Relaxed structures: Sn2Zr3Se8

Films of Sn2Zr3Se8 with (110) faces were cut to different thicknesses. Each has the bulk's composition, and bare surfaces. Indices refer to the conventional cell of the ordered crystal (C2/m). The in-plane lattice was held at the bulk's, and all atoms relaxed.

Sn2Zr3Se8 (C2/m), relaxed in r2SCAN:
{"group": "C2/m", "cell": {"a": 14.722, "b": 7.768, "c": 6.777, "beta": 107.3}, "sites": [["Se", "4i", 0.1072, 0, 0.3984], ["Se", "4i", 0.1127, 0.5, 0.4338], ["Se", "8j", 0.1106, 0.2415, 0.9018], ["Sn", "4i", 0.2383, 0, 0.8254], ["Zr", "2a", 0, 0, 0], ["Zr", "4h", 0, 0.2657, 0.5]]}

The (110) surface of Sn2Zr3Se8 (C2/m), 6.7 Å film, relaxed in HSE06:
13
Lattice="6.7664 -0.0165 0 -2.1504 8.1048 0 0 0 18.087" pbc="T T F"
Se -0.954 4.264 6.713
Se 0.242 7.941 6.989
Sn -0.118 0.787 7.133
Zr 0.892 5.656 7.8
Se 2.414 3.241 7.89
Se 3.363 6.668 8.452
Zr 4.625 4.299 9.043
Se 5.887 1.929 9.635
Se 0.07 5.372 10.197
Zr 1.591 2.957 10.287
Sn 2.602 7.827 10.954
Se 2.241 0.672 11.098
Se 3.438 4.349 11.374

The (110) surface of Sn2Zr3Se8 (C2/m), 6.7 Å film, relaxed in PBEsol:
13
Lattice="6.6852 0.0002 0 -2.1055 7.8694 0 0 0 18.087" pbc="T T F"
Se -0.912 3.966 6.71
Se 0.285 7.64 6.769
Sn 0.034 1.12 7.326
Zr 0.956 5.462 7.714
Se 2.395 2.996 7.963
Se 3.395 6.47 8.228
Zr 4.58 4.188 9.043
Se 5.764 1.905 9.859
Se 0.079 5.379 10.124
Zr 1.518 2.913 10.373
Sn 2.44 7.255 10.761
Se 2.189 0.735 11.318
Se 3.386 4.409 11.377

The (110) surface of Sn2Zr3Se8 (C2/m), 6.7 Å film, relaxed in r2SCAN:
13
Lattice="6.7784 -0.0227 0 -2.1619 8.0358 0 0 0 18.087" pbc="T T F"
Se -0.972 4.222 6.696
Se 0.226 7.884 6.95
Sn -0.124 0.802 7.122
Zr 0.895 5.606 7.779
Se 2.413 3.187 7.904
Se 3.364 6.616 8.446
Zr 4.629 4.257 9.043
Se 5.894 1.897 9.641
Se 0.067 5.349 10.183
Zr 1.585 2.93 10.308
Sn 2.603 7.733 10.965
Se 2.254 0.652 11.137
Se 3.452 4.314 11.391

The (110) surface of Sn2Zr3Se8 (C2/m), 13.3 Å film, relaxed in HSE06:
26
Lattice="6.7664 -0.0165 0 -2.1504 8.1048 0 0 0 24.7386" pbc="T T F"
Se -0.972 4.305 6.688
Se 2.428 0 7.142
Sn -0.071 1.006 7.196
Zr 0.83 5.734 7.795
Se 3.371 6.673 8.143
Se 2.176 3.315 8.224
Zr 4.464 4.332 8.935
Se 5.791 2.027 9.697
Se -0.149 5.712 10.148
Zr 1.204 3.354 10.79
Sn 2.446 7.633 10.753
Se 3.388 4.807 11.351
Se 2.195 1.092 11.54
Se 0.298 3.732 13.198
Se 5.871 0.001 13.387
Zr 1.289 1.47 13.948
Sn 4.662 5.279 13.985
Se 0.491 7.217 14.59
Se 3.468 2.78 15.041
Zr 4.795 0.476 15.804
Se 0.317 1.509 16.514
Se 3.738 6.239 16.596
Zr -0.488 7.195 16.943
Sn 2.564 3.818 17.542
Se 0.064 4.824 17.596
Se 3.465 0.519 18.051

The (110) surface of Sn2Zr3Se8 (C2/m), 13.3 Å film, relaxed in PBEsol:
26
Lattice="6.6852 0.0002 0 -2.1055 7.8694 0 0 0 24.7386" pbc="T T F"
Se -0.944 4.003 6.691
Se 0.325 7.75 6.851
Sn 0.024 1.13 7.293
Zr 0.878 5.496 7.758
Se 3.373 6.466 8.135
Se 2.166 3.059 8.242
Zr 4.41 4.154 8.941
Se 5.715 1.931 9.806
Se -0.121 5.598 10.101
Sn 2.415 7.267 10.727
Zr 1.184 3.252 10.812
Se 3.418 4.622 11.375
Se 2.17 0.983 11.551
Se 0.304 3.709 13.188
Se 5.741 0.071 13.364
Zr 1.29 1.441 13.927
Sn 4.638 5.295 14.012
Se 0.489 6.964 14.637
Se 3.444 2.762 14.933
Zr 4.749 0.539 15.797
Se 0.308 1.634 16.497
Se 3.681 6.096 16.603
Zr -0.509 7.066 16.98
Sn 2.45 3.563 17.445
Se 0.044 4.813 17.888
Se 3.418 0.69 18.048

The (110) surface of Sn2Zr3Se8 (C2/m), 13.3 Å film, relaxed in r2SCAN:
26
Lattice="6.7784 -0.0227 0 -2.1619 8.0358 0 0 0 24.7386" pbc="T T F"
Se -0.987 4.258 6.656
Se 2.414 0.001 7.025
Sn -0.091 0.978 7.148
Zr 0.834 5.691 7.761
Se 3.365 6.624 8.138
Se 2.177 3.264 8.217
Zr 4.47 4.288 8.907
Se 5.808 1.988 9.68
Se -0.156 5.684 10.115
Zr 1.204 3.334 10.781
Sn 2.458 7.622 10.799
Se 3.402 4.749 11.349
Se 2.208 1.064 11.543
Se 0.284 3.716 13.196
Se 5.868 0.008 13.389
Sn 4.65 5.17 13.94
Zr 1.288 1.445 13.958
Se 0.486 7.132 14.624
Se 3.463 2.769 15.058
Zr 4.8 0.469 15.832
Se 0.316 1.515 16.522
Se 3.744 6.169 16.601
Zr -0.503 7.125 16.978
Sn 2.583 3.802 17.59
Se 0.078 4.778 17.714
Se 3.479 0.522 18.083

The (110) surface of Sn2Zr3Se8 (C2/m), 20.0 Å film, relaxed in HSE06:
39
Lattice="6.7664 -0.0165 0 -2.1504 8.1048 0 0 0 31.3903" pbc="T T F"
Se -0.991 4.293 6.614
Se 2.435 -0.003 7.078
Sn -0.048 1.092 7.171
Zr 0.817 5.725 7.7
Se 3.372 6.669 8.041
Se 2.17 3.31 8.16
Zr 4.451 4.317 8.883
Se 5.78 2.049 9.659
Se -0.13 5.734 10.071
Sn 2.397 7.468 10.579
Zr 1.196 3.348 10.755
Se 3.404 4.83 11.295
Se 2.165 1.099 11.536
Se 0.285 3.795 13.135
Se 5.795 0.083 13.315
Zr 1.265 1.543 13.919
Sn 4.677 5.683 14.047
Se 3.505 2.789 14.825
Se 0.252 7.311 14.948
Zr 4.634 0.509 15.695
Se 0.099 1.828 16.442
Se 3.613 6.334 16.566
Sn 2.44 3.44 17.343
Zr -0.914 7.596 17.471
Se 3.472 0.935 18.076
Se 0.066 5.344 18.256
Se -1.814 8.04 19.854
Se 3.713 4.293 20.096
Zr -0.845 5.791 20.635
Sn 4.72 1.655 20.811
Se 0.481 3.405 21.319
Se 1.337 7.074 21.732
Zr 2.667 4.806 22.507
Se 4.947 5.813 23.23
Se 3.745 2.453 23.349
Zr -0.466 3.415 23.69
Sn 0.399 8.047 24.22
Se 0.067 1.038 24.312
Se 1.342 4.847 24.776

The (110) surface of Sn2Zr3Se8 (C2/m), 20.0 Å film, relaxed in PBEsol:
39
Lattice="6.6852 0.0002 0 -2.1055 7.8694 0 0 0 31.3903" pbc="T T F"
Se -0.943 3.999 6.687
Se 0.328 7.748 6.854
Sn 0.029 1.128 7.295
Zr 0.879 5.489 7.753
Se 3.375 6.464 8.122
Se 2.169 3.057 8.247
Zr 4.415 4.156 8.939
Se 5.712 1.934 9.805
Se -0.119 5.59 10.096
Sn 2.397 7.272 10.698
Zr 1.188 3.231 10.82
Se 3.417 4.638 11.37
Se 2.149 0.978 11.59
Se 0.317 3.756 13.188
Se 5.711 0.058 13.324
Zr 1.237 1.442 13.971
Sn 4.63 5.323 13.99
Se 3.44 2.757 14.827
Se 0.278 7.035 14.957
Zr 4.579 0.506 15.695
Se 0.09 1.845 16.433
Se 3.613 6.124 16.563
Sn 2.423 3.558 17.4
Zr -0.869 7.438 17.419
Se 3.448 0.953 18.066
Se 0.051 5.124 18.202
Se 0.325 0.033 19.8
Se 3.637 4.242 20.02
Zr -0.82 5.65 20.57
Sn 4.656 1.609 20.692
Se 0.487 3.291 21.295
Se 1.342 6.946 21.586
Zr 2.639 4.724 22.451
Se 4.884 5.823 23.144
Se 3.679 2.416 23.269
Zr -0.511 3.391 23.637
Sn 0.339 7.752 24.096
Se 0.041 1.133 24.537
Se 1.311 4.881 24.703

The (110) surface of Sn2Zr3Se8 (C2/m), 20.0 Å film, relaxed in r2SCAN:
39
Lattice="6.7784 -0.0227 0 -2.1619 8.0358 0 0 0 31.3903" pbc="T T F"
Se -0.994 4.298 6.622
Se 2.419 0.048 7.012
Sn -0.086 1.045 7.122
Zr 0.828 5.726 7.72
Se 3.367 6.666 8.084
Se 2.177 3.308 8.189
Zr 4.468 4.328 8.885
Se 5.8 2.035 9.649
Se -0.15 5.727 10.079
Sn 2.424 7.615 10.697
Zr 1.204 3.362 10.763
Se 3.403 4.812 11.321
Se 2.164 1.087 11.536
Se 0.28 3.799 13.159
Se 5.822 0.052 13.324
Sn 4.656 5.402 13.939
Zr 1.262 1.515 13.952
Se 3.494 2.788 14.846
Se 0.247 7.235 14.94
Zr 4.642 0.5 15.695
Se 0.096 1.824 16.45
Se 3.628 6.248 16.545
Zr -0.92 7.544 17.439
Sn 2.465 3.634 17.451
Se 3.461 0.948 18.067
Se 0.063 5.26 18.231
Se -1.821 7.971 19.854
Se 3.718 4.224 20.07
Zr -0.861 5.696 20.628
Sn 4.697 1.421 20.693
Se 0.493 3.332 21.311
Se 1.321 7.001 21.741
Zr 2.653 4.708 22.505
Se 4.944 5.728 23.201
Se 3.754 2.37 23.306
Zr -0.485 3.333 23.67
Sn 0.429 8.014 24.268
Se 0.086 0.975 24.379
Se 1.337 4.76 24.768
